Cubic KBiNb2O6 from first principles

This crystal was derived from KLaHf2O6 (Fm-3m) by replacing La by Bi, then replacing Hf by Zr, then replacing Zr by Nb.

r2SCAN: meta-GGA DFT (our DFT code), gave the structure
PBE: plane-wave DFT (our DFT code), relaxed for itself
MACE-MPA-0: machine-learned potential, relaxed for itself

Computing times, on virtual CPUs of a shared Intel Xeon (Granite Rapids) server
Method | k-points | One run
r2SCAN (our DFT code) | 7×7×7 | 57 s on 1 CPU
r2SCAN (VASP) | 7×7×7 | not given
PBE (our DFT code) | 7×7×7 | 26 s on 1 CPU
LAK (VASP) | 7×7×7 | not given
HSEsol (our DFT code) | 4×4×4 | 2.1 min on 1 CPU
MACE-MPA-0 | n/a | under 1 s on 1 CPU
One run is the wall time to compute the 10-atom cell from scratch, at fixed geometry with those k-points, plus any analysis of its bands, orbitals and charges, which differs between methods.

A machine-learned potential finds that this structure, once disturbed, distorts and gains at least 17 meV per atom. The density of states is a broadened average over interpolated bands, and can be 20% or more from the value at the Fermi level itself.

The crystal is cubic, Fm-3m (No. 225), with a = 8.057 Å. Its sites are O 24d (0, 1/4, 1/4); K 4a (0, 0, 0); Bi 4b (0, 0, 1/2); Nb 8c (1/4, 1/4, 1/4).

Method | Formation energy (eV/atom) | Volume per atom (Å³) | Bulk modulus (GPa) | Density of states at E_F (states/eV per atom)
r2SCAN | −2.283 | 13.07 | n/a | 0.37
PBE | −2.093 | 13.33 | 180 | 0.37
MACE-MPA-0 | −2.203 | 13.59 | 157 | n/a

It has no band gap in r2SCAN, and the states at the Fermi level are mainly Nb d and Bi p.

At 0 K, MACE-MPA-0 finds it unstable, with imaginary vibration at the zone centre (down to 132i cm⁻¹).